Relaxed structures: Cd2Ti2P3Cl3

Hydrostatic pressure was applied to Cd2Ti2P3Cl3. The atoms and the lattice relaxed at each pressure.

Cd2Ti2P3Cl3 (C2/m), at 1.5 GPa, relaxed in PBE+D3(BJ):
{"group": "C2/m", "cell": {"a": 16.897, "b": 3.559, "c": 6.566, "beta": 96.73}, "sites": [["Cd", "4i", 0.1072, 0.5, 0.1551], ["Cl", "2d", 0, 0.5, 0.5], ["Cl", "4i", 0.164, 0, 0.4321], ["P", "2a", 0, 0, 0], ["P", "4i", 0.1868, 0.5, 0.8536], ["Ti", "4i", 0.0989, 0, 0.7501]]}

Cd2Ti2P3Cl3 (C2/m), at 3 GPa, relaxed in PBE+D3(BJ):
{"group": "C2/m", "cell": {"a": 16.62, "b": 3.522, "c": 6.552, "beta": 97.24}, "sites": [["Cd", "4i", 0.1099, 0.5, 0.1532], ["Cl", "2d", 0, 0.5, 0.5], ["Cl", "4i", 0.1653, 0, 0.4329], ["P", "2a", 0, 0, 0], ["P", "4i", 0.1895, 0.5, 0.8513], ["Ti", "4i", 0.0986, 0, 0.7486]]}

Cd2Ti2P3Cl3 (C2/m), at 4.5 GPa, relaxed in PBE+D3(BJ):
{"group": "C2/m", "cell": {"a": 16.393, "b": 3.491, "c": 6.538, "beta": 97.67}, "sites": [["Cd", "4i", 0.1122, 0.5, 0.1517], ["Cl", "2d", 0, 0.5, 0.5], ["Cl", "4i", 0.1661, 0, 0.4339], ["P", "2a", 0, 0, 0], ["P", "4i", 0.1918, 0.5, 0.8494], ["Ti", "4i", 0.0984, 0, 0.7477]]}

Cd2Ti2P3Cl3 (C2/m), at 6 GPa, relaxed in PBE+D3(BJ):
{"group": "C2/m", "cell": {"a": 16.199, "b": 3.464, "c": 6.526, "beta": 98.05}, "sites": [["Cd", "4i", 0.1142, 0.5, 0.1505], ["Cl", "2d", 0, 0.5, 0.5], ["Cl", "4i", 0.1666, 0, 0.435], ["P", "2a", 0, 0, 0], ["P", "4i", 0.1938, 0.5, 0.8479], ["Ti", "4i", 0.0981, 0, 0.7471]]}
